CsYMnCl6 (P-31m)

This crystal was modelled from CsYMnBr6 (P312) by replacing Br by Cl, then rearranging the Mn and Y atoms into a pattern of space group P-31m.

We optimised the atoms and lattice with plane-wave HSE06 in VASP, keeping the symmetry. For comparison we relaxed it with r2SCAN (VASP).

Computing times, on virtual CPUs of a shared Intel Xeon server
Method | k-points | One run
HSE06 (VASP) | 2×2×1 | not given
r2SCAN (VASP) | 4×4×2 | not given
DD-r2SCANH (VASP) | 2×2×1 | not given
PBEsol+DMFT (w2dynamics) | 6×6×2 | 25 min on 8 CPUs
One run is the wall time to compute the 18-atom cell from scratch, at fixed geometry with those k-points, plus any analysis of its bands, orbitals and charges, which differs between methods. One run of DD-r2SCANH (VASP) leaves out the run for its permittivity. Semilocal runs correct the energies, forces and stresses of HSE06 (VASP) for a coarse k-mesh, and a single run's time leaves them out. DMFT's k-points and times are for primitive cells, which can have fewer atoms, and one run covers its bands and all the iterations of its loop.

An atom moved by 1.1 Å as the cell relaxed, so its bonds may not be those that it was built with. A machine-learned potential finds that this structure, once disturbed, distorts and gains at least 37 meV per atom. The formation energy's elemental references include antiferromagnetic fcc Mn. The HSE06 k-mesh is coarse, which can put its gap about 0.1 eV off. Bulk CsYMnCl6 (P-31m order) was computed with parallel spins. At its relaxed geometry under PBEsol, one antiparallel start ends within 15 meV per magnetic atom, so the true order is left open.

{"space_group": "P-31m (No. 162)", "abc_angstrom": [6.966, 6.966, 14.329], "angles": [90, 90, 120], "sites": [["Mn", "2c", 0.3333, 0.6667, 0], ["Y", "2d", 0.3333, 0.6667, 0.5], ["Cl", "6k", 0, 0.5406, 0.1107], ["Cl", "6k", 0, 0.3718, 0.3975], ["Cs", "2e", 0, 0, 0.1787]]}

At 0 K, the machine-learned potential PET-OMat-S finds a vibration that is very soft or unstable. In HSE06 another ordering, of space group P-31c, lies 81 meV/atom lower.

Method | Band gap (eV) | Formation energy (eV/atom) | Spin moment per atom (μB) | Volume per atom (Å³)
HSE06 | 2.65 | −2.077 | 0.56 | 33.45
r2SCAN | 1.53 | −2.173 | 0.56 | 31.18

In HSE06 the valence edge is mainly Cl p and Mn d; the conduction edge is mainly Y d. The hybrid DD-r2SCANH in the program VASP disagrees on the band gap, giving 4.78 eV. Local-orbital BLYP in the program SIESTA disagrees on the band gap, giving 0.50 eV. Dynamical mean-field theory (PBEsol+DMFT in w2dynamics; U = 6.8 eV and J = 0.76 eV on Mn d; a static U of 4 eV on Cl p) describes the paramagnet at 600 K. Such results depend on U and J, and a gap is typically 0.6 eV off. The paramagnet is an insulator, whose states are 33% Mn d just below the gap and 0% just above. It has a gap of about 2.4 eV and unscreened d moments of up to 4.9 μB.